Monoclinic YScCl2 from first principles

The starting structure is that of YCl (R-3m), with 1/2 of the Y replaced by Sc in one ordered arrangement.

How was it computed?
Structure relaxed by PBE+D3(BJ) in the program GPAW.

Computing times, on virtual CPUs of a shared server
Method | k-points | One run
PBE+D3(BJ) (GPAW) | 6×10×4 | 2.9 min on 8 CPUs
One run is the wall time to compute the 8-atom cell from scratch, at fixed geometry with those k-points, plus any analysis of its bands, orbitals and charges, which differs between methods.

The density of states is a broadened average over interpolated bands, and can be 20% or more from the value at the Fermi level itself. The k-mesh alone can make changes of about 3% in the density of states, so its trend here is hardly resolved.

Where are the atoms?
Monoclinic, P2/m (No. 10), with a = 6.074 Å, b = 3.584 Å, c = 9.275 Å, β = 101.3°
Cl 2m (0.375, 0, 0.167), 2n (0.119, 1/2, 0.836)
Sc 2m (0.244, 0, 0.667)
Y 2n (0.276, 1/2, 0.369)

What does the calculation predict?
Method | Formation energy (eV/atom) | Volume per atom (Å³) | Density of states at E_F (states/eV per atom)
PBE+D3(BJ) | −1.547 | 24.75 | 1.11

It has no band gap in PBE+D3(BJ), and the states at the Fermi level are mainly Sc d and Y d.